Relaxed structures: Sc2AgGa2

Films of Sc2AgGa2 with (100) faces were cut to different thicknesses. Each has the bulk's composition, and bare surfaces. Indices refer to the conventional cell of the ordered crystal (P4/mbm). The in-plane lattice was held at the bulk's, and all atoms relaxed.

Sc2AgGa2 (P4/mbm), relaxed in r2SCAN+D3(BJ)-ATM:
{"group": "P4/mbm", "cell": {"a": 6.73, "c": 4.112}, "sites": [["Ag", "2b", 0, 0, 0.5], ["Ga", "4h", 0.1331, 0.3669, 0.5], ["Sc", "4g", 0.1678, 0.6678, 0]]}

The (100) surface of Sc2AgGa2 (P4/mbm), 6.7 Å film, relaxed in r2SCAN:
10
Lattice="6.7543 0 0 0 4.1325 0 0 0 18.6129" pbc="T T F"
Ga 2.442 2.066 6.589
Sc 4.662 0 6.664
Ag 0.016 2.066 7.628
Ga 4.247 2.066 8.458
Sc 2.141 0 8.631
Sc 5.518 0 9.982
Ga 0.87 2.066 10.155
Ag 3.393 2.066 10.985
Sc 1.285 0 11.949
Ga 5.82 2.066 12.023

The (100) surface of Sc2AgGa2 (P4/mbm), 6.7 Å film, relaxed in PBEsol:
10
Lattice="6.7141 0 0 0 4.0702 0 0 0 18.6129" pbc="T T F"
Ga 2.395 2.035 6.599
Sc 4.666 0 6.681
Ag 0.007 2.035 7.652
Ga 4.211 2.035 8.464
Sc 2.149 0 8.669
Sc 5.506 0 9.944
Ga 0.854 2.035 10.149
Ag 3.364 2.035 10.961
Sc 1.308 0 11.932
Ga 5.752 2.035 12.014

The (100) surface of Sc2AgGa2 (P4/mbm), 10.1 Å film, relaxed in r2SCAN:
15
Lattice="6.7543 0 0 0 4.1325 0 0 0 21.9736" pbc="T T F"
Ga 2.408 2.066 6.506
Sc 4.541 0 6.573
Ag 6.729 2.066 7.625
Ga 4.187 2.066 8.44
Sc 2.159 0 8.634
Sc 5.543 0 9.88
Ga 0.904 2.066 10.105
Ag 3.377 2.066 10.987
Ga 5.851 2.066 11.869
Sc 1.211 0 12.094
Sc 4.596 0 13.339
Ga 2.567 2.066 13.534
Ag 0.025 2.066 14.349
Sc 2.213 0 15.401
Ga 4.347 2.066 15.468

The (100) surface of Sc2AgGa2 (P4/mbm), 10.1 Å film, relaxed in PBEsol:
15
Lattice="6.7141 0 0 0 4.0702 0 0 0 21.9736" pbc="T T F"
Ga 2.367 2.035 6.528
Sc 4.56 0 6.62
Ag 6.68 2.035 7.659
Ga 4.154 2.035 8.468
Sc 2.15 0 8.649
Sc 5.517 0 9.871
Ga 0.904 2.035 10.111
Ag 3.357 2.035 10.987
Ga 5.81 2.035 11.863
Sc 1.197 0 12.103
Sc 4.564 0 13.324
Ga 2.56 2.035 13.506
Ag 0.034 2.035 14.315
Sc 2.154 0 15.354
Ga 4.347 2.035 15.446

The (100) surface of Sc2AgGa2 (P4/mbm), 13.4 Å film, relaxed in r2SCAN:
20
Lattice="6.7543 0 0 0 4.1325 0 0 0 25.3343" pbc="T T F"
Ga 2.426 2.066 6.46
Sc 4.572 0 6.56
Ag 6.735 2.066 7.628
Ga 4.179 2.066 8.418
Sc 2.153 0 8.572
Sc 5.591 0 9.84
Ga 0.964 2.066 10.081
Ag 3.428 2.066 10.982
Ga 5.911 2.066 11.867
Sc 1.191 0 12.09
Sc 4.568 0 13.244
Ga 2.534 2.066 13.467
Ag 0.051 2.066 14.352
Ga 4.341 2.066 15.253
Sc 2.214 0 15.494
Sc 5.53 0 16.762
Ga 0.801 2.066 16.917
Ag 3.358 2.066 17.706
Sc 1.194 0 18.775
Ga 5.803 2.066 18.874

The (100) surface of Sc2AgGa2 (P4/mbm), 13.4 Å film, relaxed in PBEsol:
20
Lattice="6.7141 0 0 0 4.0702 0 0 0 25.3343" pbc="T T F"
Ga 2.387 2.035 6.5
Sc 4.579 0 6.611
Ag 6.692 2.035 7.665
Ga 4.156 2.035 8.456
Sc 2.155 0 8.612
Sc 5.557 0 9.852
Ga 0.954 2.035 10.096
Ag 3.401 2.035 10.994
Ga 5.866 2.035 11.872
Sc 1.18 0 12.098
Sc 4.537 0 13.236
Ga 2.509 2.035 13.462
Ag 0.044 2.035 14.34
Ga 4.312 2.035 15.238
Sc 2.2 0 15.483
Sc 5.512 0 16.722
Ga 0.799 2.035 16.879
Ag 3.335 2.035 17.669
Sc 1.222 0 18.723
Ga 5.744 2.035 18.835

The (100) surface of Sc2AgGa2 (P4/mbm), 13.4 Å film, relaxed in r2SCAN+D3(BJ)-ATM:
20
Lattice="6.7298 0 0 0 4.1116 0 0 0 25.3343" pbc="T T F"
Ga 2.414 2.056 6.473
Sc 4.569 0 6.572
Ag 6.711 2.056 7.643
Ga 4.163 2.056 8.43
Sc 2.144 0 8.586
Sc 5.568 0 9.849
Ga 0.957 2.056 10.091
Ag 3.413 2.056 10.986
Ga 5.888 2.056 11.87
Sc 1.186 0 12.093
Sc 4.551 0 13.242
Ga 2.523 2.056 13.465
Ag 0.048 2.056 14.348
Ga 4.322 2.056 15.244
Sc 2.203 0 15.486
Sc 5.509 0 16.748
Ga 0.798 2.056 16.904
Ag 3.346 2.056 17.692
Sc 1.204 0 18.762
Ga 5.779 2.056 18.861
